Trigonal Ti5Ir3Ga2 from first principles

Ti5Ir3Ga2 was derived from Ti5Cu3Al2 (P3m1; itself made from Ti by substitution) by replacing Al by Ga, then replacing Cu by Ir.

Structure relaxed by r2SCAN in our DFT code. Also run on that structure: the hybrid HSE06 (our DFT code). Relaxed separately: PBEsol (our DFT code) and the machine-learned potential PET-OMat-S.

Computing times, on virtual CPUs of a shared AMD EPYC server
Method | k-points | One run
r2SCAN (our DFT code) | 13×13×2 | 90 s on 1 CPU
r2SCAN (VASP) | 13×13×2 | not given
PBEsol (our DFT code) | 13×13×2 | 57 s on 1 CPU
r2SCAN (our DFT code, second run) | 13×13×2 | 50 s on 1 CPU
mBEEF (VASP) | 13×13×2 | not given
OFR2 (VASP) | 13×13×2 | not given
HSE06 (our DFT code) | 12×12×2 | 2.6 min on 8 CPUs
PET-OMat-S | n/a | under 1 s on 1 CPU
One run is the wall time to compute the 10-atom cell from scratch, at fixed geometry with those k-points, plus any analysis of its bands, orbitals and charges, which differs between methods.

HSE06 tends to make a metal's bands too wide and its moments too large, so a GGA is often nearer to measurement. The density of states is a broadened average over interpolated bands, and can be 20% or more from the value at the Fermi level itself.

data_Ti5Ir3Ga2
_symmetry_space_group_name_H-M 'P3m1'
_symmetry_Int_Tables_number 156
_cell_length_a 2.891
_cell_length_b 2.891
_cell_length_c 21.469
_cell_angle_alpha 90
_cell_angle_beta 90
_cell_angle_gamma 120
loop_
_atom_site_label
_atom_site_fract_x
_atom_site_fract_y
_atom_site_fract_z
Ga1 0.3333 0.6667 0.0563
Ga2 0.3333 0.6667 0.6541
Ti1 0.3333 0.6667 0.2483
Ti2 0.3333 0.6667 0.4446
Ti3 0.6667 0.3333 0.5499
Ti4 0.3333 0.6667 0.8467
Ti5 0.6667 0.3333 0.9522
Ir1 0.6667 0.3333 0.1523
Ir2 0.6667 0.3333 0.3454
Ir3 0.6667 0.3333 0.7502

At 0 K, PET-OMat-S finds no imaginary vibration in a supercell of 40 atoms.

Formation energy (eV/atom): r2SCAN gives −0.370, PBEsol gives −0.353, PET-OMat-S gives −0.347
Volume per atom (Å³): r2SCAN gives 15.54, PBEsol gives 15.18, PET-OMat-S gives 15.81
Bulk modulus (GPa): PET-OMat-S gives 144
Density of states at E_F (states/eV per atom): r2SCAN gives 0.98, HSE06 gives 0.66, PBEsol gives 1.05

It has no band gap in r2SCAN, and the states at the Fermi level are mainly Ti d and Ir d. It has none in HSE06 either.